ZrNb3Mo3Al (R3)

This crystal was derived from TaNb3Mo3Al (R3; itself made from Mo3Al by substitution) by replacing Ta by Zr.

Method
VASP relaxed the cell in r2SCAN, with PBE PAW potentials (Al, Zr_sv, Nb_sv, Mo_sv), a 500 eV cutoff, Gaussian smearing of 0.1 eV. That geometry also served for the hybrid HSE06 (VASP). A copy was also relaxed with PBEsol (VASP) and the machine-learned potential MACE-MPA-0.

Computing times, on virtual CPUs of a shared Intel Xeon server
Method | k-points | One run
r2SCAN (VASP) | 8×8×8 | not given
r2SCAN (GPAW) | 8×8×8 | 4.9 min on 8 CPUs
PBEsol (VASP) | 8×8×8 | not given
OFR2 (VASP) | 8×8×8 | not given
HSE06 (VASP) | 6×6×6 | not given
MACE-MPA-0 | n/a | under 1 s on 1 CPU
PBEsol+DMFT (w2dynamics) | 8×8×8 | not given
One run is the wall time to compute the 8-atom cell from scratch, at fixed geometry with those k-points, plus any analysis of its bands, orbitals and charges, which differs between methods. HSE06 (VASP) takes its exact exchange from every second k-point along each axis. DMFT's k-points and times are for primitive cells, which can have fewer atoms, and one run covers its bands and all the iterations of its loop.

HSE06 tends to make a metal's bands too wide and its moments too large, so a GGA is often nearer to measurement. The density of states is a broadened average over interpolated bands, and can be 20% or more from the value at the Fermi level itself. A review of the runs doubts the density of states, as the average over energy may be far from the value at the Fermi level itself, and can even change the other way.

Structure
The crystal is trigonal (R3). Its primitive cell in POSCAR format:
ZrNb3Mo3Al
1.0
0.002 -3.6525 3.653
-5.1658 -0.0019 0
0.002 -3.6525 -3.653
Al Nb Mo Zr
1 3 3 1
Direct
0.5038 0.5038 0.5038
0.2542 0.9985 0.4986
0.9985 0.4986 0.2542
0.4986 0.2542 0.9985
0.7494 0.0011 0.498
0.0011 0.498 0.7494
0.498 0.7494 0.0011
0.9965 0.9965 0.9965

Properties
Method | Formation energy (eV/atom) | Volume per atom (Å³) | Bulk modulus (GPa) | Density of states at E_F (states/eV per atom)
r2SCAN | −0.067 | 17.23 | n/a | 0.59
HSE06 | n/a | n/a | n/a | 0.30
PBEsol | −0.057 | 16.83 | n/a | 0.67
MACE-MPA-0 | −0.030 | 17.29 | 167 | n/a

It has no band gap in r2SCAN, and the states at the Fermi level are mainly Mo d and Nb d. It has none in HSE06 either. Dynamical mean-field theory (PBEsol+DMFT in w2dynamics; U = 3.2 eV and J = 0.53 eV on Mo d; U = 3 eV and J = 0.48 eV on Nb d) describes the paramagnet at 600 K. Such results depend on U and J. The paramagnet is a Fermi liquid. It has a mass enhancement of 1.1 and no large unscreened d moment.

Stability
At 0 K, MACE-MPA-0 finds no imaginary vibration in a supercell of 64 atoms.